Crystal record: HfZr3S6Se2 (R-3m)

This crystal was built from TiSn3S6Se2 (R-3m; itself made from SnS2 by substitution) by replacing Sn by Zr, then replacing Ti by Hf.

Method
VASP relaxed the cell in r2SCAN, with PBE PAW potentials (S, Se, Zr_sv, Hf_pv), a 450 eV cutoff, Gaussian smearing of 0.02 eV. A copy was also relaxed with the hybrid HSE06 (VASP) and PBEsol (VASP).

Computing times, on virtual CPUs of a shared Intel Xeon server
Method | k-points | One run
r2SCAN (VASP) | 5×5×5 | 3.4 min on 2 CPUs
PBEsol (VASP) | 5×5×5 | 3.3 min on 1 CPU
LAK (VASP) | 5×5×5 | 8.2 min on 1 CPU
r2SCANh (VASP) | 2×2×2 | 3.5 min on 16 CPUs
HSE06 (VASP) | 2×2×2 | 3.7 min on 16 CPUs
One run is the wall time to compute the 12-atom cell from scratch, at fixed geometry with those k-points, plus any analysis of its bands, orbitals and charges, which differs between methods. Semilocal runs correct the energies, forces and stresses of r2SCANh (VASP) and HSE06 (VASP) for a coarse k-mesh, and a single run's time leaves them out.

The formation energy's elemental references include the S8 molecule. The HSE06 k-mesh is coarse, which can put its gap about 0.05 eV off.

Structure
The crystal is trigonal (R-3m). Its primitive cell in extended XYZ format, in Å:
12
Lattice="3.7563 2.1687 5.9681 -3.7563 2.1687 5.9681 0 -4.3374 5.9681" pbc="T T T"
S 0 2.046 10.467
S 1.772 -1.023 10.467
S -1.772 -1.023 10.467
S 0 -2.046 7.438
S -1.772 1.023 7.438
S 1.772 1.023 7.438
Hf 0 0 8.952
Se 0 0 13.539
Se 0 0 4.365
Zr 0 2.169 5.968
Zr 1.878 -1.084 5.968
Zr -1.878 -1.084 5.968

Stability
At 0 K, PBEsol finds no imaginary vibration at the zone centre.

Properties
Property | r2SCAN | HSE06 | PBEsol
Band gap (eV) | 0.55 | 0.95 | 0.04
Formation energy (eV/atom) | −1.749 | −1.681 | −1.519
Volume per atom (Å³) | 24.31 | 24.18 | 23.14
Bulk modulus (GPa) | 45 | n/a | 41
Harmonic-mean electron mass (m_e) | 0.314 | 0.320 | n/a
Harmonic-mean hole mass (m_e) | 0.48 | 0.48 | n/a

In r2SCAN the gap is direct; the valence edge is mainly S p and Se p; the conduction edge is mainly Zr d. The tight-binding model GFN1-xTB has no result, as it failed a test of convergence.